Relaxed structures: NaAlSe2

In NaAlSe2, one Se atom in 16 was replaced by Sb or I. All runs used one cell of 32 atoms, in which the atoms and the lattice relaxed.

NaAlSe2 (C2/c), relaxed in r2SCAN (VASP):
{"group": "C2/c", "cell": {"a": 8.721, "b": 9.178, "c": 6.239, "beta": 126.76}, "sites": [["Al", "4e", 0, 0.4895, 0.75], ["Na", "4e", 0, 0.108, 0.25], ["Se", "8f", 0.1946, 0.3679, 0.175]]}

NaAlSe2 (C2/c), relaxed in PBEsol (VASP):
{"group": "C2/c", "cell": {"a": 8.728, "b": 8.808, "c": 6.249, "beta": 126.86}, "sites": [["Al", "4e", 0, 0.489, 0.75], ["Na", "4e", 0, 0.0944, 0.25], ["Se", "8f", 0.1945, 0.3603, 0.1752]]}

Sb substituting for Se in NaAlSe2 (C2/c), 1 in 16, spin-polarized, relaxed in r2SCAN (VASP):
32
Lattice="-0.0284 9.312 -0.084 1.3114 -0.0981 10.0473 8.1308 -4.6347 -5.01" pbc="T T T"
Al 7.184 0.176 -3.814
Na 7.145 -3.624 -3.728
Se 7.267 1.351 -1.727
Se 2.919 5.888 -1.671
Al 5.31 0.001 -1.344
Na 5.236 3.651 -1.262
Se 3.285 1.236 -0.909
Se 7.714 -3.528 -0.846
Se 1.02 3.474 0.842
Sb 5.651 -1.341 0.886
Al 3.389 0.026 1.198
Na 8.038 1.085 1.17
Al 7.853 4.675 1.207
Na 3.157 5.626 1.306
Se 1.355 8.078 1.519
Se 5.899 3.338 1.595
Se 3.518 1.187 3.33
Se 8.022 -3.56 3.433
Al 1.581 -0.158 3.738
Al 5.99 4.468 3.713
Na 1.527 3.474 3.758
Na 5.997 -1.12 3.867
Se 8.395 1.165 4.092
Se 4.01 5.78 4.104
Se 1.739 8.064 5.792
Se 6.088 3.363 5.854
Na 4.081 0.988 6.234
Al 4.115 4.671 6.235
Se 6.538 -1.266 6.614
Se 2.126 3.381 6.622
Na 2.232 8.231 8.69
Al 2.238 4.488 8.752

Sb substituting for Se in NaAlSe2 (C2/c), 1 in 16, spin-polarized, relaxed in PBEsol (VASP):
32
Lattice="0.0014 8.8965 -0.0768 1.2908 -0.0816 10.0732 8.0969 -4.4061 -5.0406" pbc="T T T"
Na 7.136 -3.558 -3.763
Al 7.167 0.184 -3.834
Se 7.272 1.341 -1.73
Se 2.933 5.694 -1.672
Al 5.303 -0.02 -1.342
Na 5.25 3.596 -1.297
Se 7.669 -3.262 -0.871
Se 3.283 1.245 -0.903
Se 1.029 3.229 0.837
Sb 5.649 -1.357 0.89
Al 3.365 -0.007 1.189
Na 7.954 0.959 1.19
Al 7.821 4.532 1.204
Na 3.28 5.235 1.285
Se 1.354 7.634 1.537
Se 5.847 3.197 1.587
Se 3.521 1.176 3.322
Se 7.981 -3.292 3.433
Al 1.573 -0.168 3.747
Al 5.97 4.319 3.723
Na 1.509 3.498 3.757
Na 5.986 -0.862 3.851
Se 8.36 1.215 4.101
Se 3.987 5.637 4.121
Se 1.729 7.652 5.823
Se 6.068 3.175 5.852
Al 4.094 4.5 6.248
Na 4.074 0.857 6.256
Se 6.49 -1.248 6.615
Se 2.108 3.182 6.637
Na 2.23 7.973 8.718
Al 2.234 4.285 8.78

I substituting for Se in NaAlSe2 (C2/c), 1 in 16, spin-polarized, relaxed in r2SCAN (VASP):
32
Lattice="-0.0228 9.2531 0.0071 1.2648 0.0029 10.264 8.0482 -4.6522 -5.1907" pbc="T T T"
Na 7.168 -3.812 -3.927
Al 7.24 -0.016 -3.932
Se 7.306 1.128 -1.805
Se 2.962 5.799 -1.702
Al 5.268 -0.086 -1.612
Se 3.302 1.097 -1.253
Na 5.213 3.536 -1.333
Se 7.607 -3.562 -0.919
Se 1.2 3.375 0.836
I 5.492 -1.215 0.873
Al 3.207 0.7 1.304
Na 7.805 1.071 1.272
Al 7.704 4.649 1.261
Na 3.241 5.626 1.328
Se 5.703 3.379 1.671
Se 1.476 8.213 1.667
Se 7.884 -3.471 3.375
Se 3.516 1.187 3.744
Al 5.875 4.503 3.811
Al 1.57 -0.168 3.913
Na 1.537 3.486 3.878
Na 5.707 -0.906 4.043
Se 3.902 5.828 4.216
Se 8.318 1.166 4.254
Se 5.992 3.427 5.962
Se 1.617 7.965 6.061
Al 4.043 4.761 6.379
Na 3.671 1.182 6.456
Se 6.612 -1.436 6.722
Se 1.997 3.552 6.796
Al 2.236 4.528 8.972
Na 2.271 8.174 8.976

I substituting for Se in NaAlSe2 (C2/c), 1 in 16, spin-polarized, relaxed in PBEsol (VASP):
32
Lattice="0.0313 8.7966 0.0294 1.233 0.0347 10.2758 8.0262 -4.3881 -5.2334" pbc="T T T"
Na 7.104 -3.669 -3.951
Al 7.211 0.043 -3.942
Se 7.317 1.198 -1.812
Se 2.982 5.558 -1.706
Al 5.253 0.011 -1.589
Na 5.266 3.558 -1.337
Se 3.297 1.253 -1.243
Se 7.567 -3.231 -0.957
I 5.387 -1.142 0.867
Se 1.194 3.101 0.896
Al 7.714 4.504 1.245
Al 3.11 0.786 1.268
Na 7.831 0.949 1.251
Na 3.274 5.27 1.342
Se 5.714 3.187 1.649
Se 1.496 7.759 1.687
Se 7.809 -3.178 3.362
Se 3.494 1.266 3.688
Al 5.869 4.283 3.817
Na 5.812 -0.755 3.944
Al 1.552 -0.122 3.898
Na 1.534 3.488 3.935
Se 8.321 1.202 4.212
Se 3.902 5.621 4.254
Se 6.016 3.176 5.96
Se 1.659 7.55 6.079
Na 3.9 0.822 6.383
Al 4.043 4.491 6.399
Se 6.483 -1.287 6.716
Se 2.034 3.217 6.835
Al 2.254 4.252 8.994
Na 2.251 7.929 9.004
